Relaxed structures: InGaSb2

In InGaSb2, every Ga atom was replaced by B, Al or Au. Each began in the structure of InGaSb2, and the atoms and the lattice relaxed within its symmetry.

InBSb2 (P3m1), unstable to distortion according to a learned potential, relaxed in PBE (VASP):
{"group": "P3m1", "cell": {"a": 4.118, "c": 7.217}, "sites": [["B", "1a", 0, 0, 0.4905], ["In", "1b", "1/3", "2/3", 0.0029], ["Sb", "1a", 0, 0, 0.8096], ["Sb", "1b", "1/3", "2/3", 0.397]]}

InAlSb2 (P3m1), held on the lattice of InGaSb2, relaxed in PBE (VASP):
{"group": "P3m1", "cell": {"a": 4.532, "c": 7.481}, "sites": [["Al", "1b", "1/3", "2/3", 0.5132], ["In", "1c", "2/3", "1/3", 0.0097], ["Sb", "1b", "1/3", "2/3", 0.1514], ["Sb", "1c", "2/3", "1/3", 0.6256]]}
